HfFeRhAl (F-43m)

The starting structure is a calculated one from the Open Quantum Materials Database.

Method
Structure relaxed by PBEsol in our DFT code. Also run on that structure: r2SCAN (VASP) and MGGAC (VASP). Relaxed separately: the machine-learned potential SevenNet-l3i5.

Computing times, on virtual CPUs of a shared AMD EPYC server
Method | k-points | One run
PBEsol (our DFT code) | 11×11×11 | 21 s on 1 CPU
r2SCAN (VASP) | 11×11×11 | not given
MGGAC (VASP) | 11×11×11 | not given
HSE06 (our DFT code) | 10×10×10 | 38 s on 6 CPUs
SevenNet-l3i5 | n/a | under 1 s on 1 CPU
PBEsol+DMFT (w2dynamics) | 10×10×10 | not given
One run is the wall time to compute the 4-atom cell from scratch, at fixed geometry with those k-points, plus any analysis of its bands, orbitals and charges, which differs between methods. DMFT's k-points and times are for primitive cells, which can have fewer atoms, and one run covers its bands and all the iterations of its loop.

The properties listed below are for a state with no moment on Fe. MGGAC is a meta-GGA whose exchange comes from a model hole and depends on the kinetic energy density alone. The density of states is a broadened average over interpolated bands, and can be 20% or more from the value at the Fermi level itself.

Properties
Property | Method and value
Band gap (eV) | PBEsol gives 0.00, r2SCAN gives 0.29, MGGAC gives 0.64
Formation energy (eV/atom) | PBEsol gives −0.728, SevenNet-l3i5 gives −0.743
Volume per atom (Å³) | PBEsol gives 14.14, SevenNet-l3i5 gives 14.60
Bulk modulus (GPa) | PBEsol gives 202, SevenNet-l3i5 gives 208
Density of states at E_F (states/eV per atom) | PBEsol gives 0.10
Shear modulus (GPa) | PBEsol gives 109, SevenNet-l3i5 gives 55
Debye temperature from elasticity (K) | PBEsol gives 437, SevenNet-l3i5 gives 318
Highest phonon at Γ (cm⁻¹) | PBEsol gives 295, SevenNet-l3i5 gives 258

It has no band gap in PBEsol. Dynamical mean-field theory (PBEsol+DMFT in w2dynamics; U = 6.6 eV and J = 0.82 eV on Fe d; U = 4.5 eV and J = 0.67 eV on Rh d) describes the paramagnet at 600 K. Such results depend on U and J. The paramagnet is a semimetal, or has a gap too narrow to survive at this temperature. It has no large unscreened d moment.

Stability
At 0 K, PBEsol finds no imaginary vibration at the zone centre.

Structure
{"space_group": "F-43m (No. 216)", "abc_angstrom": [6.093, 6.093, 6.093], "angles": [90, 90, 90], "sites": [["Al", "4b", 0, 0, 0.5], ["Fe", "4c", 0.25, 0.25, 0.25], ["Rh", "4d", 0.25, 0.25, 0.75], ["Hf", "4a", 0, 0, 0]]}